Relaxed structures from a DFT study of Al on In's site in In2O3 (Ia-3)

They can include metastable forms and reference structures, such as a clean host or a free molecule. Learned potentials proposed many of the starting structures, and made any amorphous part.

A periodic cell (AlIn31O48), relaxed in r2SCAN:
80
Lattice="0 0 -10.1568 0 10.1568 0 10.1568 0 0" pbc="T T T"
In 7.672 2.14 -10.125
In 2.509 2.854 -10.145
O 8.86 8.896 -9.351
O 3.683 1.351 -9.199
O 6.524 3.724 -9.191
O 1.428 6.457 -9.204
O 9.349 1.295 -8.899
O 1.259 9.35 -8.864
O 0.959 3.684 -8.808
O 6.056 6.52 -8.828
O 4.064 8.736 -8.823
O 6.456 0.955 -8.73
O 3.732 4.11 -8.734
O 8.82 6.092 -8.739
In 5.092 2.542 -7.964
In 0.032 7.672 -8.019
In 8.016 10.123 -7.675
In 2.853 0.013 -7.649
In 2.194 5.093 -7.617
In 7.282 5.089 -7.628
In 0.013 2.51 -7.306
In 5.066 7.625 -7.285
O 1.35 0.96 -6.474
O 8.825 4.099 -6.523
O 3.735 6.053 -6.501
O 9.2 8.727 -6.46
O 6.432 9.188 -6.529
O 4.108 1.424 -6.427
O 6.052 3.658 -6.423
O 0.967 6.526 -6.435
O 8.736 1.335 -6.094
O 6.497 6.42 -6.056
O 3.635 8.825 -6.06
O 1.424 3.732 -6.049
In -0.001 -0.001 -5.081
In 5.077 -0.001 -5.081
In 2.541 2.195 -5.065
In 7.624 2.873 -5.092
In 5.077 5.078 -5.081
In 10.155 5.078 -5.081
In 2.53 7.283 -5.069
In 7.612 7.961 -5.096
O 6.52 1.33 -4.102
O 3.657 3.736 -4.105
O 8.73 6.424 -4.113
O 1.418 8.82 -4.067
O 0.954 1.429 -3.701
O 9.187 3.631 -3.727
O 6.42 4.103 -3.66
O 4.102 6.498 -3.739
O 6.045 8.731 -3.735
O 8.804 9.196 -3.687
O 3.723 0.968 -3.633
O 1.33 6.057 -3.639
In 5.089 2.531 -2.876
In 10.141 7.646 -2.857
In 2.138 0.033 -2.487
In 2.872 5.067 -2.534
In 7.961 5.064 -2.545
In 7.301 10.142 -2.513
In 5.062 7.614 -2.198
In 10.121 2.484 -2.143
O 1.335 4.065 -1.422
O 6.423 6.046 -1.428
O 9.196 6.472 -1.354
O 3.699 9.201 -1.431
O 8.895 0.807 -1.298
O 6.091 1.42 -1.338
O 4.098 3.635 -1.333
O 0.806 8.862 -1.263
O 8.726 3.7 -0.958
O 3.63 6.433 -0.971
O 6.472 8.805 -0.962
O 1.294 1.26 -0.81
Al -0.001 0 -0.003
In 5.077 0 -0.003
In 5.077 5.078 -0.003
In 10.155 5.078 -0.003
In 7.645 7.302 -0.017
In 2.483 8.017 -0.036

A periodic cell (AlIn31O48, charge +2), relaxed in r2SCAN:
80
Lattice="0 0 -10.1568 0 10.1568 0 10.1568 0 0" pbc="T T T"
In 5.113 0.026 -10.148
In 2.549 2.882 -10.113
In 0.019 5.071 -10.149
In 5.119 5.071 -10.145
In 7.626 2.234 -10.024
In 2.706 7.895 -10.008
Al 0.043 0.081 -9.949
O 8.87 8.93 -9.282
O 3.713 1.352 -9.198
O 1.448 6.458 -9.185
O 6.524 3.764 -9.143
O 1.325 9.297 -8.983
O 9.318 1.348 -8.939
O 0.968 3.687 -8.792
O 8.829 6.082 -8.762
O 6.068 6.544 -8.819
O 4.153 8.776 -8.762
O 6.462 0.985 -8.701
O 3.747 4.123 -8.716
In 0.023 7.639 -8.001
In 5.082 2.563 -7.918
In 2.884 0.029 -7.636
In 2.208 5.077 -7.578
In 7.293 5.112 -7.601
In 7.982 10.12 -7.628
In 0.018 2.535 -7.28
In 5.072 7.603 -7.238
O 1.342 0.935 -6.505
O 8.829 4.103 -6.518
O 3.733 6.053 -6.474
O 9.217 8.721 -6.463
O 6.412 9.183 -6.513
O 4.101 1.424 -6.407
O 6.062 3.658 -6.404
O 0.974 6.527 -6.418
O 8.749 1.34 -6.109
O 1.433 3.718 -6.033
O 6.487 6.402 -6.046
O 3.593 8.825 -6.041
In 2.561 2.197 -5.066
In 7.628 2.867 -5.091
In 0.004 5.063 -5.083
In 5.077 5.061 -5.065
In 7.587 7.937 -5.133
In 5.055 10.146 -5.078
In 0.002 10.151 -5.086
In 2.527 7.279 -5.032
O 6.511 1.315 -4.114
O 3.669 3.719 -4.085
O 8.689 6.384 -4.136
O 1.402 8.807 -3.928
O 5.99 8.69 -3.751
O 8.737 9.177 -3.791
O 0.978 1.431 -3.719
O 9.202 3.621 -3.72
O 6.434 4.091 -3.651
O 4.093 6.476 -3.719
O 3.753 0.97 -3.589
O 1.315 6.044 -3.629
In 10.04 7.606 -2.968
In 5.131 2.535 -2.864
In 7.235 10.07 -2.602
In 2.16 0.103 -2.473
In 7.968 5.042 -2.543
In 2.889 5.052 -2.538
In 0.071 2.546 -2.18
In 5.063 7.58 -2.199
O 9.139 0.453 -1.498
O 10.155 9.459 -1.522
O 1.374 4.084 -1.397
O 6.474 6.048 -1.409
O 9.258 6.501 -1.352
O 3.576 9.157 -1.36
O 6.265 1.409 -1.334
O 4.144 3.612 -1.314
O 8.77 3.603 -0.972
O 3.681 6.393 -0.954
O 6.443 8.809 -0.976
O 1.307 1.287 -0.757
In 7.658 7.328 -0.003

A periodic cell (AlIn31O48), relaxed in r2SCAN:
80
Lattice="0 0 -10.1568 0 10.1568 0 10.1568 0 0" pbc="T T T"
In 0.053 0.022 -10.119
In 5.044 0.028 -10.125
In 2.53 2.862 -10.134
In 7.623 7.288 -10.148
In 2.567 8.008 -10.106
O 6.486 3.732 -9.183
O 1.431 6.452 -9.184
O 8.783 8.826 -9.187
O 3.505 1.259 -9.064
O 9.192 1.428 -8.815
O 0.962 3.67 -8.818
O 6.024 6.525 -8.822
O 6.417 0.978 -8.734
O 3.734 4.093 -8.73
O 8.814 6.066 -8.726
O 4.056 8.878 -8.714
O 1.471 9.284 -8.623
In 5.045 2.508 -7.951
In 0.044 7.649 -7.958
In 7.964 -0.001 -7.62
In 2.191 5.078 -7.62
In 7.267 5.078 -7.62
Al 2.886 10.154 -7.619
In 0.044 2.506 -7.282
In 5.044 7.647 -7.29
O 1.472 0.871 -6.618
O 4.057 1.28 -6.525
O 8.814 4.09 -6.514
O 3.734 6.063 -6.509
O 6.416 9.177 -6.506
O 6.024 3.631 -6.418
O 0.961 6.484 -6.422
O 9.191 8.727 -6.425
O 3.505 8.896 -6.177
O 8.784 1.329 -6.053
O 1.433 3.703 -6.056
O 6.487 6.423 -6.057
In 2.569 2.146 -5.133
In 7.624 2.867 -5.091
In 5.074 5.081 -5.08
In 10.155 5.064 -5.084
In 2.53 7.294 -5.106
In 7.618 7.958 -5.079
In 0.055 10.132 -5.122
In 5.045 10.129 -5.115
O 6.492 1.329 -4.135
O 3.651 3.72 -4.131
O 8.731 6.416 -4.111
O 1.431 8.806 -4.087
O 0.981 1.418 -3.779
O 3.742 0.95 -3.676
O 9.184 3.646 -3.742
O 6.42 4.105 -3.659
O 1.338 6.045 -3.664
O 4.098 6.515 -3.744
O 6.029 8.729 -3.745
O 8.821 9.19 -3.665
In 5.074 2.533 -2.897
In 0.003 7.621 -2.871
In 2.197 -0.001 -2.541
In 7.271 -0.001 -2.541
In 2.874 5.078 -2.542
In 7.959 5.078 -2.541
In 0.003 2.534 -2.213
In 5.074 7.623 -2.185
O 8.821 0.964 -1.418
O 1.338 4.109 -1.42
O 6.419 6.051 -1.424
O 3.741 9.205 -1.407
O 6.029 1.426 -1.337
O 4.098 3.641 -1.34
O 9.184 6.51 -1.341
O 0.981 8.737 -1.304
O 1.431 1.349 -0.995
O 8.732 3.74 -0.972
O 3.651 6.436 -0.952
O 6.492 8.827 -0.947
In 7.619 2.199 -0.004
In 5.074 5.074 -0.002
In 10.155 5.091 0

A periodic cell (AlIn31O48, charge +2), relaxed in r2SCAN:
80
Lattice="0 0 -10.1568 0 10.1568 0 10.1568 0 0" pbc="T T T"
In 5.061 0.021 -10.151
In 2.546 2.86 -10.139
In 7.631 7.286 -10.147
O 6.492 3.731 -9.17
O 8.835 8.818 -9.168
O 3.549 1.24 -9.059
O 1.42 6.584 -9.137
O 9.152 1.439 -8.846
O 0.971 3.721 -8.831
O 6.014 6.54 -8.831
O 6.392 0.969 -8.722
O 3.733 4.089 -8.733
O 8.8 6.041 -8.73
O 3.94 8.846 -8.745
O 1.309 9.617 -8.183
In 5.049 2.527 -7.945
In 10.098 7.569 -7.875
Al 3.122 0 -7.618
In 7.952 0 -7.618
In 2.212 5.079 -7.618
In 7.245 5.078 -7.619
In 10.097 2.588 -7.361
In 5.048 7.63 -7.292
O 1.316 0.527 -7.068
O 3.939 1.312 -6.492
O 8.8 4.116 -6.507
O 3.734 6.067 -6.502
O 6.392 9.188 -6.514
O 6.014 3.616 -6.405
O 0.971 6.435 -6.405
O 9.152 8.718 -6.39
O 3.55 8.917 -6.178
O 8.84 1.337 -6.068
O 1.421 3.571 -6.1
O 6.492 6.425 -6.066
In 7.633 2.869 -5.088
In 0.007 5.042 -5.065
In 5.104 5.105 -5.07
In 2.546 7.297 -5.098
In 7.6 7.934 -5.054
In 5.06 10.135 -5.085
In 10.132 10.096 -5.057
In 2.632 2.241 -5.017
O 6.508 1.33 -4.146
O 3.693 3.769 -4.101
O 8.747 6.406 -4.105
O 1.433 8.812 -4.074
O 1.013 1.403 -3.856
O 9.207 3.63 -3.75
O 6.448 4.113 -3.662
O 1.355 6.04 -3.664
O 4.112 6.534 -3.748
O 6.044 8.736 -3.742
O 3.77 0.978 -3.648
O 8.82 9.162 -3.619
In 5.127 2.558 -2.877
In 0.018 7.604 -2.859
In 2.228 -0.001 -2.539
In 7.268 -0.001 -2.54
In 2.894 5.079 -2.539
In 7.981 5.078 -2.54
In 0.017 2.553 -2.221
In 5.125 7.599 -2.201
O 8.82 0.994 -1.46
O 1.355 4.116 -1.417
O 6.447 6.044 -1.418
O 3.769 9.179 -1.43
O 6.045 1.42 -1.337
O 4.112 3.623 -1.331
O 9.207 6.528 -1.33
O 1.012 8.752 -1.224
O 1.432 1.344 -1.005
O 8.748 3.751 -0.975
O 3.693 6.388 -0.978
O 6.508 8.827 -0.934
In 2.632 7.916 -0.061
In 10.131 0.058 -0.021
In 7.601 2.223 -0.025
In 0.007 5.115 -0.015
In 5.104 5.052 -0.009

A periodic cell (AlIn31O48, charge +1, atomic moments summing to 0.9 μB), relaxed in r2SCAN:
80
Lattice="0 0 -10.1568 0 10.1568 0 10.1568 0 0" pbc="T T T"
In 7.63 7.287 -10.153
In 0.047 0.022 -10.124
In 5.061 0.025 -10.129
In 2.523 2.873 -10.137
In 2.554 8 -10.116
O 6.49 3.734 -9.18
O 1.43 6.454 -9.181
O 8.782 8.825 -9.188
O 3.506 1.256 -9.048
O 9.19 1.426 -8.816
O 0.962 3.674 -8.817
O 6.024 6.525 -8.825
O 6.41 0.981 -8.731
O 3.738 4.08 -8.725
O 8.813 6.066 -8.726
O 4.045 8.888 -8.702
O 1.468 9.286 -8.621
In 0.038 7.646 -7.954
In 5.06 2.517 -7.945
Al 2.869 0 -7.621
In 7.968 -0.001 -7.621
In 2.192 5.078 -7.62
In 7.273 5.078 -7.619
In 0.037 2.509 -7.286
In 5.061 7.638 -7.295
O 1.47 0.871 -6.62
O 4.047 1.268 -6.538
O 8.812 4.09 -6.512
O 3.737 6.076 -6.515
O 6.411 9.174 -6.508
O 6.023 3.629 -6.414
O 0.962 6.481 -6.422
O 9.188 8.728 -6.423
O 3.502 8.902 -6.194
O 8.783 1.329 -6.053
O 1.43 3.7 -6.059
O 6.489 6.421 -6.059
In 2.556 2.154 -5.124
In 7.63 2.866 -5.087
In 5.074 5.085 -5.076
In 10.154 5.064 -5.082
In 2.523 7.281 -5.104
In 7.623 7.954 -5.077
In 0.048 10.134 -5.117
In 5.062 10.133 -5.111
O 6.494 1.329 -4.133
O 3.65 3.721 -4.134
O 8.732 6.414 -4.11
O 1.442 8.808 -4.095
O 0.981 1.415 -3.774
O 3.744 0.948 -3.688
O 9.185 3.646 -3.74
O 6.42 4.104 -3.664
O 1.336 6.045 -3.662
O 4.096 6.516 -3.744
O 6.028 8.732 -3.746
O 8.825 9.187 -3.663
In 5.074 2.536 -2.898
In 0.004 7.62 -2.872
In 2.2 0 -2.542
In 7.279 -0.001 -2.542
In 2.871 5.078 -2.542
In 7.957 5.079 -2.542
In 0.003 2.534 -2.212
In 5.074 7.619 -2.187
O 8.823 0.968 -1.42
O 1.335 4.109 -1.421
O 6.419 6.052 -1.421
O 3.743 9.207 -1.393
O 6.028 1.423 -1.337
O 4.095 3.641 -1.34
O 9.186 6.508 -1.342
O 0.982 8.74 -1.309
O 1.441 1.347 -0.989
O 8.73 3.742 -0.972
O 3.65 6.436 -0.951
O 6.491 8.825 -0.949
In 7.623 2.198 -0.004
In 5.073 5.072 -0.006
In 10.154 5.092 0

A periodic cell (AlIn63O96), relaxed in r2SCAN:
160
Lattice="-10.1568 -10.1568 0 -10.1568 0 -10.1568 0 -10.1568 -10.1568" pbc="T T T"
O -11.451 -11.419 -19.497
O -14.252 -13.793 -18.981
O -16.585 -16.208 -18.893
In -13.032 -15.221 -17.78
In -12.3 -10.191 -17.831
In -10.149 -7.649 -17.466
In -15.234 -12.694 -17.434
O -16.58 -14.261 -16.659
O -13.878 -11.124 -16.68
O -16.209 -18.893 -16.585
O -14.261 -16.658 -16.579
O -11.12 -11.589 -16.615
O -8.812 -9.196 -16.649
O -11.586 -8.822 -16.251
O -18.893 -16.585 -16.208
O -13.816 -13.896 -16.206
In -12.699 -12.354 -15.251
In -12.693 -17.434 -15.234
In -15.241 -15.241 -15.241
In -17.78 -13.032 -15.221
In -10.163 -10.155 -15.244
In -7.614 -7.961 -15.235
O -13.794 -18.98 -14.252
O -16.659 -16.58 -14.261
O -11.586 -13.897 -14.271
O -8.74 -11.497 -14.268
O -13.809 -8.817 -14.271
O -11.124 -16.68 -13.878
O -16.206 -13.816 -13.896
O -14.272 -11.585 -13.897
O -9.192 -8.734 -13.893
O -11.127 -6.508 -13.899
O -13.896 -16.206 -13.816
O -18.981 -14.251 -13.793
O -8.818 -14.271 -13.808
O -11.506 -11.127 -13.831
O -6.415 -9.186 -13.806
In -15.221 -17.78 -13.032
In -10.162 -12.699 -13.044
In -12.354 -15.252 -12.698
In -17.434 -15.234 -12.693
In -13.045 -10.161 -12.699
In -7.963 -10.157 -12.697
In -2.847 -10.164 -12.664
In -12.352 -5.078 -12.699
In -15.252 -12.699 -12.354
In -5.078 -12.7 -12.353
In -10.156 -7.616 -12.35
In -10.191 -17.831 -12.3
O -8.822 -16.251 -11.586
O -13.898 -14.272 -11.586
O -16.615 -11.12 -11.588
O -6.42 -11.122 -11.58
O -11.5 -9.194 -11.585
O -8.816 -6.045 -11.573
O -11.419 -19.497 -11.451
O -11.128 -13.831 -11.505
O -9.194 -11.584 -11.5
O -14.269 -8.74 -11.498
O -4.063 -8.728 -11.491
O -6.042 -6.505 -11.495
O -11.118 -3.664 -11.501
O -19.497 -11.45 -11.419
O -11.588 -16.615 -11.12
O -16.681 -13.878 -11.124
O -6.508 -13.899 -11.127
O -13.831 -11.506 -11.128
O -3.664 -11.501 -11.118
O -8.729 -8.813 -11.12
O -11.58 -6.421 -11.122
In -10.156 -15.244 -10.163
In -12.699 -13.045 -10.161
In -7.616 -12.35 -10.156
In -17.831 -12.3 -10.191
In -15.244 -10.163 -10.155
In -10.157 -10.157 -10.157
In -5.069 -10.15 -10.158
In -12.698 -7.963 -10.157
In -7.614 -7.268 -10.152
In -10.158 -5.069 -10.15
In -5.078 -5.078 -10.157
In -12.665 -2.847 -10.165
In -7.649 -17.466 -10.149
In -2.482 -8.013 -10.123
O -8.734 -13.893 -9.192
O -11.585 -11.5 -9.194
O -16.649 -8.812 -9.195
O -6.483 -8.808 -9.185
O -13.806 -6.414 -9.186
O -3.633 -6.436 -9.189
O -8.725 -3.698 -9.193
O -0.817 -8.863 -8.895
O -8.895 -0.816 -8.863
O -9.196 -16.649 -8.812
O -14.272 -13.808 -8.818
O -16.251 -11.585 -8.822
O -6.045 -11.573 -8.816
O -11.12 -8.729 -8.814
O -9.186 -6.482 -8.808
O -11.498 -14.268 -8.74
O -8.813 -11.12 -8.728
O -13.893 -9.191 -8.734
O -3.699 -9.193 -8.725
O -6.416 -6.041 -8.728
O -11.492 -4.062 -8.728
In -10.158 -12.697 -7.963
In -15.236 -7.614 -7.961
In -5.062 -7.615 -7.959
In -10.123 -2.482 -8.013
In -7.961 -15.235 -7.614
In -12.351 -10.156 -7.616
In -7.268 -10.152 -7.614
In -17.466 -10.149 -7.649
In -7.96 -5.061 -7.615
In -2.88 -5.079 -7.62
In -10.152 -7.614 -7.269
In -5.093 -2.534 -7.282
O -13.899 -11.127 -6.508
O -8.808 -9.186 -6.483
O -1.333 -6.062 -6.52
O -11.496 -6.042 -6.505
O -6.418 -4.107 -6.497
O -9.187 -13.806 -6.414
O -11.121 -11.579 -6.42
O -6.042 -8.728 -6.416
O -4.107 -6.497 -6.417
O -9.19 -3.633 -6.435
O -3.655 -3.734 -6.053
O -6.52 -1.333 -6.062
O -6.505 -11.496 -6.042
O -11.574 -8.816 -6.045
O -8.728 -6.416 -6.042
In -12.699 -12.352 -5.078
In -10.151 -10.158 -5.069
In -5.078 -10.157 -5.078
In -7.615 -7.959 -5.062
In -2.534 -7.281 -5.093
In -10.157 -5.078 -5.078
In -5.072 -5.072 -5.072
In 0 -5.078 -5.078
In -7.62 -2.88 -5.079
In -5.078 0 -5.078
O -8.728 -11.491 -4.062
O -6.498 -6.417 -4.108
O -1.42 -3.728 -4.105
O -11.501 -11.118 -3.664
O -9.194 -8.725 -3.699
O -3.734 -6.053 -3.654
O -6.053 -3.655 -3.734
O -4.105 -1.42 -3.729
O -6.436 -9.189 -3.633
In -5.08 -7.62 -2.88
In -10.165 -12.664 -2.847
In -8.013 -10.123 -2.482
In -7.282 -5.093 -2.534
O -3.729 -4.105 -1.42
O -6.061 -6.52 -1.333
O -8.863 -8.895 -0.816
In -5.079 -5.078 0
Al 0 0 0

A periodic cell (AlIn63O96, charge +2), relaxed in r2SCAN:
160
Lattice="-10.1568 -10.1568 0 -10.1568 0 -10.1568 0 -10.1568 -10.1568" pbc="T T T"
Al -10.131 -10.07 -20.106
O -11.454 -11.377 -19.412
O -14.238 -13.77 -18.981
O -16.575 -16.191 -18.883
In -13.032 -15.211 -17.785
In -12.348 -10.199 -17.779
In -15.249 -12.7 -17.423
In -10.153 -7.626 -17.45
O -13.906 -11.133 -16.654
O -8.839 -9.218 -16.699
O -16.224 -18.88 -16.588
O -14.26 -16.653 -16.583
O -16.588 -14.254 -16.644
O -11.124 -11.593 -16.598
O -11.585 -8.821 -16.271
O -18.893 -16.589 -16.21
O -13.822 -13.899 -16.202
In -12.699 -17.433 -15.251
In -15.245 -15.246 -15.243
In -10.166 -15.23 -15.244
In -17.798 -13.03 -15.202
In -12.713 -12.364 -15.232
In -10.169 -10.166 -15.239
In -7.62 -7.965 -15.237
O -13.814 -18.99 -14.276
O -16.657 -16.588 -14.265
O -11.59 -13.903 -14.267
O -8.747 -11.503 -14.268
O -13.821 -8.822 -14.276
O -11.123 -16.679 -13.884
O -16.229 -13.828 -13.889
O -14.297 -11.586 -13.886
O -9.191 -8.74 -13.915
O -11.135 -6.513 -13.908
O -13.894 -16.22 -13.82
O -19.009 -14.255 -13.8
O -8.826 -14.278 -13.815
O -11.519 -11.137 -13.822
O -6.408 -9.189 -13.8
In -15.206 -17.789 -13.037
In -10.166 -12.712 -13.037
In -2.925 -10.231 -12.76
In -17.445 -15.263 -12.715
In -12.36 -15.263 -12.71
In -13.056 -10.161 -12.702
In -7.961 -10.166 -12.701
In -12.36 -5.084 -12.704
In -15.265 -12.717 -12.368
In -5.089 -12.709 -12.354
In -10.161 -7.624 -12.368
In -10.102 -17.755 -12.338
O -8.81 -16.213 -11.568
O -13.897 -14.288 -11.589
O -6.405 -11.108 -11.573
O -11.515 -9.185 -11.595
O -8.809 -6.055 -11.583
O -11.142 -13.874 -11.503
O -9.191 -11.597 -11.504
O -16.787 -11.168 -11.541
O -14.283 -8.74 -11.506
O -3.905 -8.737 -11.501
O -6.026 -6.544 -11.497
O -11.052 -3.597 -11.513
O -11.568 -16.733 -11.138
O -16.659 -13.921 -11.129
O -6.497 -13.889 -11.122
O -13.902 -11.512 -11.135
O -3.653 -11.492 -11.136
O -8.739 -8.82 -11.138
O -11.578 -6.402 -11.139
In -5.063 -15.216 -10.153
In -12.723 -13.047 -10.168
In -7.614 -12.347 -10.154
In -10.165 -10.161 -10.175
In -5.057 -10.157 -10.151
In -15.251 -10.131 -10.167
In -12.697 -7.95 -10.165
In -7.621 -7.288 -10.161
In -10.152 -5.079 -10.172
In -5.075 -5.101 -10.164
In -12.647 -2.819 -10.165
In -7.625 -17.421 -10.127
In -10.161 -15.243 -10.146
In -17.646 -12.417 -10.031
In -2.549 -7.939 -10.036
O -8.736 -13.892 -9.188
O -11.601 -11.505 -9.225
O -16.649 -8.804 -9.2
O -6.473 -8.813 -9.194
O -13.8 -6.401 -9.193
O -3.661 -6.407 -9.156
O -8.731 -3.696 -9.193
O -8.851 -0.857 -8.996
O -0.861 -8.807 -8.945
O -9.202 -16.643 -8.803
O -14.295 -13.808 -8.826
O -6.043 -11.569 -8.805
O -16.19 -11.549 -8.787
O -11.122 -8.731 -8.832
O -9.191 -6.482 -8.82
O -11.486 -4.063 -8.763
O -11.515 -14.276 -8.746
O -8.82 -11.116 -8.744
O -13.898 -9.175 -8.747
O -3.715 -9.181 -8.702
O -6.432 -6.047 -8.739
In -10.16 -12.697 -7.982
In -15.226 -7.601 -7.961
In -10.154 -2.509 -7.995
In -5.106 -7.607 -7.931
In -17.45 -10.122 -7.651
In -7.96 -15.221 -7.606
In -12.359 -10.153 -7.644
In -7.283 -10.162 -7.619
In -7.968 -5.089 -7.605
In -2.892 -5.067 -7.606
In -10.166 -7.613 -7.286
In -5.09 -2.548 -7.263
O -11.122 -11.577 -6.458
O -13.915 -11.121 -6.532
O -8.819 -9.193 -6.48
O -1.348 -6.067 -6.524
O -11.498 -6.034 -6.515
O -6.432 -4.111 -6.503
O -9.2 -13.796 -6.405
O -6.063 -8.741 -6.41
O -4.121 -6.502 -6.411
O -9.194 -3.64 -6.448
O -11.586 -8.809 -6.064
O -3.68 -3.749 -6.062
O -6.545 -1.333 -6.083
O -6.545 -11.494 -6.021
O -8.744 -6.425 -6.048
In -12.731 -12.361 -5.149
In -10.169 -10.15 -5.098
In -5.1 -10.162 -5.067
In -7.615 -7.952 -5.081
In -2.548 -7.288 -5.091
In -5.094 -5.084 -5.071
In -0.007 -5.095 -5.092
In -7.631 -2.881 -5.081
In -5.106 -0.002 -5.103
O -6.515 -6.421 -4.103
O -1.475 -3.757 -4.146
O -8.764 -11.495 -3.939
O -11.581 -11.125 -3.795
O -4.158 -1.455 -3.769
O -9.199 -8.711 -3.715
O -3.745 -6.051 -3.655
O -6.063 -3.658 -3.74
O -6.44 -9.183 -3.615
In -10.279 -12.687 -2.978
In -5.082 -7.606 -2.881
In -8.024 -10.04 -2.479
In -7.275 -5.073 -2.535
O -10.178 -10.853 -1.503
O -11.185 -9.699 -1.501
O -3.697 -4.083 -1.416
O -6.055 -6.5 -1.33
O -8.862 -8.853 -0.768

A periodic cell (AlIn31O48, charge +2), relaxed in HSE06:
80
Lattice="0 0 -10.1568 0 10.1568 0 10.1568 0 0" pbc="T T T"
In 0.028 5.078 -10.153
In 5.115 0.024 -10.135
In 2.555 2.879 -10.118
In 5.12 5.07 -10.143
In 7.622 2.232 -10.03
In 2.707 7.909 -10.002
Al 0.039 0.077 -9.946
O 3.722 1.349 -9.186
O 1.446 6.475 -9.184
O 8.849 8.914 -9.25
O 6.523 3.762 -9.141
O 1.326 9.303 -8.975
O 9.31 1.352 -8.943
O 0.974 3.697 -8.795
O 8.832 6.079 -8.775
O 6.07 6.533 -8.812
O 6.467 0.989 -8.701
O 3.744 4.111 -8.719
O 4.146 8.776 -8.75
In 0.015 7.638 -8.003
In 5.081 2.562 -7.916
In 2.88 0.03 -7.625
In 2.209 5.081 -7.583
In 7.295 5.109 -7.604
In 7.984 10.12 -7.625
In 0.019 2.538 -7.288
In 5.079 7.601 -7.234
O 1.341 0.939 -6.497
O 8.827 4.103 -6.515
O 3.737 6.055 -6.472
O 9.22 8.732 -6.467
O 6.412 9.178 -6.502
O 4.095 1.421 -6.405
O 6.064 3.657 -6.403
O 0.979 6.518 -6.426
O 8.755 1.346 -6.116
O 1.432 3.714 -6.046
O 6.49 6.402 -6.049
O 3.599 8.822 -6.032
In 10.151 0.002 -5.085
In 2.563 2.203 -5.066
In 7.628 2.865 -5.091
In 0.008 5.06 -5.092
In 5.077 5.058 -5.067
In 7.586 7.943 -5.135
In 5.05 10.147 -5.072
In 2.524 7.277 -5.036
O 6.506 1.315 -4.111
O 3.67 3.724 -4.085
O 8.698 6.39 -4.137
O 1.384 8.803 -3.924
O 8.727 9.17 -3.802
O 0.985 1.435 -3.715
O 9.202 3.632 -3.722
O 6.437 4.084 -3.654
O 1.322 6.041 -3.651
O 4.092 6.474 -3.715
O 5.989 8.701 -3.734
O 3.749 0.978 -3.593
In 10.038 7.6 -2.98
In 5.129 2.534 -2.865
In 7.229 10.068 -2.597
In 2.155 0.102 -2.482
In 7.972 5.039 -2.549
In 2.895 5.059 -2.54
In 0.088 2.565 -2.181
In 5.064 7.572 -2.192
O 9.143 0.422 -1.517
O 10.128 9.454 -1.497
O 1.384 4.098 -1.396
O 6.487 6.043 -1.407
O 9.26 6.494 -1.362
O 3.545 9.159 -1.35
O 6.266 1.399 -1.332
O 4.15 3.619 -1.32
O 8.781 3.586 -0.979
O 6.421 8.798 -0.97
O 3.7 6.401 -0.948
O 1.319 1.313 -0.788
In 7.657 7.319 -0.003

A periodic cell (AlIn31O48), relaxed in HSE06:
80
Lattice="0 0 -10.1568 0 10.1568 0 10.1568 0 0" pbc="T T T"
In 7.669 2.139 -10.132
In 2.51 2.855 -10.145
O 8.855 8.891 -9.342
O 3.687 1.354 -9.195
O 6.522 3.721 -9.188
O 1.422 6.461 -9.199
O 9.339 1.3 -8.894
O 1.264 9.339 -8.859
O 0.963 3.689 -8.805
O 6.057 6.516 -8.826
O 4.064 8.743 -8.819
O 6.46 0.96 -8.736
O 3.729 4.108 -8.737
O 8.815 6.091 -8.746
In 5.093 2.545 -7.963
In 0.026 7.67 -8.02
In 8.016 10.129 -7.673
In 2.854 0.014 -7.648
In 2.195 5.094 -7.614
In 7.281 5.088 -7.628
In 0.013 2.511 -7.304
In 5.067 7.625 -7.286
O 1.353 0.963 -6.47
O 8.822 4.098 -6.519
O 3.735 6.057 -6.499
O 9.196 8.733 -6.463
O 6.433 9.185 -6.525
O 4.108 1.422 -6.429
O 6.056 3.66 -6.422
O 0.97 6.522 -6.438
O 8.742 1.34 -6.094
O 1.421 3.73 -6.051
O 6.496 6.42 -6.059
O 3.639 8.824 -6.061
In 5.077 0 -5.081
In 10.155 0 -5.081
In 2.544 2.196 -5.065
In 7.625 2.874 -5.09
In 5.077 5.078 -5.081
In 10.155 5.078 -5.081
In 2.53 7.282 -5.071
In 7.611 7.96 -5.097
O 6.515 1.333 -4.101
O 3.658 3.736 -4.102
O 8.733 6.426 -4.111
O 1.412 8.816 -4.068
O 0.959 1.423 -3.698
O 9.184 3.634 -3.724
O 6.418 4.099 -3.663
O 4.098 6.496 -3.739
O 6.047 8.735 -3.733
O 8.801 9.193 -3.691
O 3.72 0.971 -3.637
O 1.332 6.058 -3.643
In 5.087 2.531 -2.876
In 10.141 7.645 -2.857
In 2.138 0.027 -2.489
In 2.873 5.068 -2.534
In 7.959 5.062 -2.548
In 7.301 10.143 -2.514
In 5.061 7.611 -2.199
In 10.128 2.486 -2.142
O 1.339 4.065 -1.416
O 6.425 6.048 -1.425
O 9.192 6.468 -1.357
O 3.694 9.196 -1.426
O 8.891 0.817 -1.303
O 6.09 1.413 -1.343
O 4.098 3.64 -1.335
O 0.816 8.856 -1.267
O 8.732 3.695 -0.963
O 3.633 6.434 -0.974
O 6.467 8.803 -0.967
O 1.299 1.265 -0.819
Al -0.001 0 -0.002
In 5.077 0 -0.003
In 5.077 5.078 -0.003
In 10.156 5.078 -0.003
In 7.644 7.302 -0.017
In 2.485 8.017 -0.03
